Relaxed structures: NbW7

In NbW7, one W atom in 28 (site 4 of 4) was replaced by Ti or Mo. All runs used one cell of 32 atoms, in which the atoms and the lattice relaxed.

NbW7 (P4/mmm), relaxed in HSE12s:
{"group": "P4/mmm", "cell": {"a": 4.485, "c": 6.346}, "sites": [["Nb", "1a", 0, 0, 0], ["W", "1b", 0, 0, 0.5], ["W", "1c", 0.5, 0.5, 0], ["W", "1d", 0.5, 0.5, 0.5], ["W", "4i", 0, 0.5, 0.2521]]}

Ti substituting for W (site 4 of 4) in NbW7 (P4/mmm), 1 in 28, relaxed in r2SCAN:
32
Lattice="0 8.9981 0 -8.9975 0 0 4.4988 4.499 6.3647" pbc="T T T"
Nb -4.499 4.503 0.003
W -6.743 6.749 0.004
W -2.254 6.749 0.004
Nb -4.499 8.994 0.003
W -4.499 2.25 1.604
Ti 0 2.25 1.607
W -6.755 4.492 1.604
W -2.243 4.492 1.604
W -4.499 6.749 1.603
W 0 6.749 1.601
W -6.755 9.006 1.604
W -2.243 9.006 1.604
W -4.499 4.503 3.179
W 0 4.512 3.192
W -6.743 6.749 3.18
W -2.254 6.749 3.18
W -4.499 8.994 3.179
W 0 8.985 3.192
W -6.74 11.248 3.188
W -2.258 11.248 3.188
W 0 11.248 4.749
W -2.251 4.499 4.76
W 2.251 4.499 4.76
W -4.499 6.749 4.769
W 0 6.749 4.758
W -2.251 8.998 4.76
W 2.251 8.998 4.76
W -4.499 11.248 4.759
W -2.237 6.749 6.357
W 2.237 6.749 6.357
Nb -4.499 9.003 6.361
Nb -4.499 13.492 6.361

Ti substituting for W (site 4 of 4) in NbW7 (P4/mmm), 1 in 28, relaxed in PBEsol:
32
Lattice="0 8.9484 0 -8.9476 0 0 4.4738 4.4742 6.3309" pbc="T T T"
Nb -4.474 4.478 0.003
W -6.706 6.711 0.004
W -2.241 6.711 0.004
Nb -4.474 8.945 0.003
W -4.474 2.237 1.593
Ti 0 2.237 1.597
W -6.716 4.467 1.593
W -2.231 4.467 1.593
W -4.474 6.711 1.592
W 0 6.711 1.59
W -6.716 8.955 1.593
W -2.231 8.955 1.593
W -4.474 4.478 3.163
W 0 4.483 3.173
W -6.706 6.711 3.162
W -2.242 6.711 3.162
W -4.474 8.944 3.163
W 0 8.939 3.173
W -6.706 11.185 3.169
W -2.242 11.185 3.169
W -2.238 4.474 4.738
W 2.238 4.474 4.738
W -4.474 6.711 4.745
W 0 6.711 4.735
W -2.238 8.949 4.738
W 2.238 8.949 4.738
W -4.474 11.185 4.736
W 0 11.185 4.727
Nb -4.474 4.472 6.329
W -2.228 6.711 6.326
W 2.228 6.711 6.326
Nb -4.474 8.95 6.329

Ti substituting for W (site 4 of 4) in NbW7 (P4/mmm), 1 in 28, relaxed in HSE06:
32
Lattice="0 8.9786 0 -8.9781 0 0 4.489 4.4893 6.3516" pbc="T T T"
Nb -4.489 4.493 0.003
W -6.729 6.734 0.004
W -2.249 6.734 0.004
Nb -4.489 8.975 0.003
W -4.489 2.245 1.6
Ti 0 2.245 1.605
W -6.741 4.481 1.6
W -2.237 4.481 1.6
W -4.489 6.734 1.6
W 0 6.734 1.597
W -6.741 8.987 1.6
W -2.237 8.987 1.6
W -4.489 4.494 3.173
W 0 4.504 3.186
W -6.729 6.734 3.173
W -2.249 6.734 3.173
W -4.489 8.974 3.173
W 0 8.964 3.186
W -6.724 11.223 3.182
W -2.254 11.223 3.182
W 0 6.734 4.748
W -4.489 11.223 4.749
W 0 11.223 4.739
W -2.246 4.489 4.751
W 2.246 4.489 4.751
W -4.489 6.734 4.761
W -2.246 8.979 4.751
W 2.246 8.979 4.751
W -2.232 6.734 6.344
W 2.232 6.734 6.344
Nb -4.489 8.985 6.346
Nb -4.489 13.461 6.346

Ti substituting for W (site 4 of 4) in NbW7 (P4/mmm), 1 in 28, relaxed in HSE12s:
32
Lattice="0 8.9684 0 -8.967 0 0 4.4835 4.4842 6.3442" pbc="T T T"
Nb -4.483 4.488 0.003
W -6.72 6.726 0.004
W -2.247 6.726 0.004
Nb -4.483 8.965 0.003
W -4.484 2.242 1.599
Ti 0 2.242 1.604
W -6.733 4.475 1.599
W -2.234 4.475 1.599
W -4.483 6.726 1.599
W 0 6.726 1.596
W -6.733 8.977 1.599
W -2.234 8.977 1.599
W -4.484 4.489 3.169
W 0 4.5 3.183
W -6.72 6.726 3.17
W -2.247 6.726 3.17
W -4.484 8.964 3.169
W 0 8.953 3.183
W -6.715 11.21 3.179
W -2.252 11.21 3.179
W -2.244 4.484 4.744
W 2.244 4.484 4.744
W 0 6.726 4.741
W -2.244 8.968 4.744
W 2.244 8.968 4.744
W -4.483 11.21 4.742
W 0 11.21 4.732
W -4.483 6.726 4.755
W -2.228 6.726 6.336
W 2.228 6.726 6.336
Nb -4.483 8.976 6.338
Nb -4.483 13.445 6.338

Mo substituting for W (site 4 of 4) in NbW7 (P4/mmm), 1 in 28, relaxed in r2SCAN:
32
Lattice="0 8.9979 0 -9.0017 0 0 4.5008 4.499 6.3647" pbc="T T T"
Nb -4.501 0 0
Nb 0 0.006 0.004
W -6.752 2.249 0
W -2.25 2.249 0
Nb -4.501 4.499 0
Nb 0 4.493 0.004
W -6.753 6.748 -0.001
W -2.249 6.748 -0.001
W -4.501 2.249 1.604
Mo 0 2.249 1.601
W -6.75 4.5 1.605
W -2.252 4.5 1.605
W -4.501 6.748 1.603
W 0 6.748 1.604
W -6.75 8.997 1.605
W -2.252 8.997 1.605
W -2.249 2.249 3.181
W 2.249 2.249 3.181
W -4.501 4.498 3.183
W 0 4.497 3.181
W -2.25 6.748 3.182
W 2.25 6.748 3.182
W -4.501 8.999 3.183
W 0 9 3.181
W -2.25 4.499 4.761
W 2.25 4.499 4.761
W -4.501 6.748 4.757
W 0 6.748 4.761
W -2.25 8.998 4.761
W 2.25 8.998 4.761
W -4.501 11.247 4.761
W 0 11.247 4.761

Mo substituting for W (site 4 of 4) in NbW7 (P4/mmm), 1 in 28, relaxed in PBEsol:
32
Lattice="0 8.9512 0 -8.9542 0 0 4.4771 4.4756 6.3312" pbc="T T T"
Nb -4.477 0 0
Nb 0 0.006 0.004
W -6.717 2.238 0.001
W -2.238 2.238 0.001
Nb -4.477 4.476 0
Nb 0 4.47 0.004
W -6.717 6.713 -0.001
W -2.237 6.713 -0.001
W -4.477 2.238 1.593
Mo 0 2.238 1.591
W -6.714 4.476 1.594
W -2.24 4.476 1.594
W -4.477 6.713 1.593
W 0 6.713 1.593
W -6.714 8.951 1.594
W -2.24 8.951 1.594
W -2.236 2.238 3.164
W 2.236 2.238 3.164
W -4.477 4.475 3.166
W 0 4.473 3.164
W -2.238 6.713 3.165
W 2.238 6.713 3.165
W -4.477 8.952 3.166
W 0 8.954 3.164
W -2.239 4.476 4.738
W 2.239 4.476 4.738
W -4.477 6.713 4.735
W 0 6.713 4.738
W -2.239 8.951 4.738
W 2.239 8.951 4.738
W -4.477 11.189 4.738
W 0 11.189 4.738

Mo substituting for W (site 4 of 4) in NbW7 (P4/mmm), 1 in 28, relaxed in HSE06:
32
Lattice="0 8.9773 0 -8.9806 0 0 4.4903 4.4886 6.3517" pbc="T T T"
Nb -4.49 0 0
Nb 0 0.007 0.005
W -6.737 2.244 0.002
W -2.243 2.244 0.002
Nb -4.49 4.489 0
Nb 0 4.482 0.005
W -4.49 2.244 1.6
Mo 0 2.244 1.598
W -6.734 4.49 1.601
W -2.247 4.49 1.601
W -4.49 6.733 1.599
W 0 6.733 1.6
W -6.734 8.976 1.601
W -2.247 8.976 1.601
W -2.242 2.244 3.173
W 2.242 2.244 3.173
W -4.49 4.488 3.177
W 0 4.485 3.174
W -2.245 6.733 3.176
W 2.245 6.733 3.176
W -4.49 8.978 3.177
W 0 8.981 3.174
W -4.49 6.733 4.748
W -2.245 4.489 4.752
W 2.245 4.489 4.752
W 0 6.733 4.751
W -2.245 8.977 4.752
W 2.245 8.977 4.752
W -4.49 11.222 4.752
W 0 11.222 4.752
W -2.247 11.222 6.351
W 2.247 11.222 6.351

Mo substituting for W (site 4 of 4) in NbW7 (P4/mmm), 1 in 28, relaxed in HSE12s:
32
Lattice="0 8.9663 0 -8.9697 0 0 4.4848 4.4832 6.3442" pbc="T T T"
Nb -4.485 0 -0.001
Nb 0 0.007 0.005
W -6.73 2.242 0.002
W -2.24 2.242 0.002
Nb -4.485 4.483 -0.001
Nb 0 4.476 0.005
W -4.485 2.242 1.599
Mo 0 2.242 1.597
W -6.725 4.484 1.6
W -2.244 4.484 1.6
W -4.485 6.725 1.598
W 0 6.725 1.599
W -6.725 8.965 1.6
W -2.244 8.965 1.6
W -2.239 2.242 3.169
W 2.239 2.242 3.169
W -4.485 4.482 3.173
W 0 4.479 3.17
W -2.242 6.725 3.172
W 2.242 6.725 3.172
W -4.485 8.967 3.173
W 0 8.97 3.17
W -2.242 4.483 4.745
W 2.242 4.483 4.745
W -4.485 6.725 4.741
W 0 6.725 4.745
W -2.242 8.966 4.745
W 2.242 8.966 4.745
W -4.485 11.208 4.745
W 0 11.208 4.745
W -2.244 11.208 6.343
W 2.244 11.208 6.343
